Computed properties of CoMnSb (I-4m2)

CoMnSb was modelled from CuMnSb (F-43m) by replacing Cu by Co.

Structure relaxed by PBEsol in the program Quantum ESPRESSO. Relaxed separately: the machine-learned potential MACE-MPA-0.

Computing times, on virtual CPUs of a shared server
Method | k-points | One run
PBEsol (Quantum ESPRESSO) | 9×9×6 | 3 min on 8 CPUs
MACE-MPA-0 | n/a | under 1 s on 1 CPU
One run is the wall time to compute the 6-atom cell from scratch, at fixed geometry with those k-points, plus any analysis of its bands, orbitals and charges, which differs between methods.

The density of states is a broadened average over interpolated bands, and can be 20% or more from the value at the Fermi level itself. The formation energy's elemental references include antiferromagnetic fcc Mn. Bulk CoMnSb was computed with one antiparallel order, which can lower its symmetry. At its relaxed geometry under PBEsol, the parallel order ends about 150 meV per magnetic atom lower, so the moment, gap and stability given are not the ground state's.

The crystal is tetragonal (I-4m2). Its 6-atom cell in extended XYZ format, in Å:
6
Lattice="0 2.8925 -2.8925 0 2.8925 2.8925 5.7057 0 0" pbc="T T T"
Mn 2.853 0 0
Mn 0 2.893 0
Co 4.279 1.446 1.446
Co 1.426 1.446 -1.446
Sb 0 0 0
Sb 2.853 2.893 0

At 0 K, MACE-MPA-0 finds no imaginary vibration in a supercell of 48 atoms.

Property | Method and value
Formation energy (eV/atom) | PBEsol gives −0.015, MACE-MPA-0 gives −0.142
Volume per atom (Å³) | PBEsol gives 15.91, MACE-MPA-0 gives 16.81
Bulk modulus (GPa) | MACE-MPA-0 gives 116
Density of states within 0.4 eV of E_F (states/eV per atom) | PBEsol gives 0.86

It has no band gap in PBEsol, and the states at the Fermi level are mainly Co d and Mn d.

A sample of this composition has been made, with a cell that fits Fm-3m (quoted by Meinert et al., 2010).